Relaxed structures: Mn2NiAg

Films of Mn2NiAg with (110) faces were cut to different thicknesses. Each has the bulk's composition, and bare surfaces. Indices refer to the conventional cell of the ordered crystal (P4/mmm). The in-plane lattice was held at the bulk's, and all atoms relaxed.

The (110) surface of Mn2NiAg (P4/mmm), 4.1 Å film, spin-polarized, relaxed in PBE (Quantum ESPRESSO):
8
Lattice="7.0325 0 0 0 4.0604 0 0 0 15.036" pbc="T T F"
Mn 1.48 0 6.458
Mn 5.552 0 6.458
Ag 3.516 2.03 6.518
Ni 0 2.03 6.673
Ni 0 0 8.363
Ag 3.516 0 8.518
Mn 1.48 2.03 8.578
Mn 5.552 2.03 8.578

The (110) surface of Mn2NiAg (P4/mmm), 6.1 Å film, spin-polarized, relaxed in PBE (Quantum ESPRESSO):
12
Lattice="7.0325 0 0 0 4.0604 0 0 0 17.072" pbc="T T F"
Mn 1.445 0 6.455
Mn 5.587 0 6.455
Ag 3.516 2.03 6.473
Ni 0 2.03 6.716
Ni 0 0 8.536
Ag 3.516 0 8.536
Mn 1.566 2.03 8.536
Mn 5.466 2.03 8.536
Ni 0 2.03 10.356
Mn 1.445 0 10.617
Mn 5.587 0 10.617
Ag 3.516 2.03 10.599

The (110) surface of Mn2NiAg (P4/mmm), 8.1 Å film, spin-polarized, relaxed in PBE (Quantum ESPRESSO):
16
Lattice="7.0325 0 0 0 4.0604 0 0 0 19.1081" pbc="T T F"
Mn 1.429 0 6.461
Mn 5.603 0 6.461
Ag 3.516 2.03 6.467
Ni 0 2.03 6.719
Ag 3.516 0 8.493
Mn 1.548 2.03 8.54
Mn 5.485 2.03 8.54
Ni 0 0 8.568
Ni 0 2.03 10.54
Mn 1.548 0 10.568
Mn 5.485 0 10.568
Ag 3.516 2.03 10.616
Ni 0 0 12.389
Ag 3.516 0 12.641
Mn 1.429 2.03 12.647
Mn 5.603 2.03 12.647
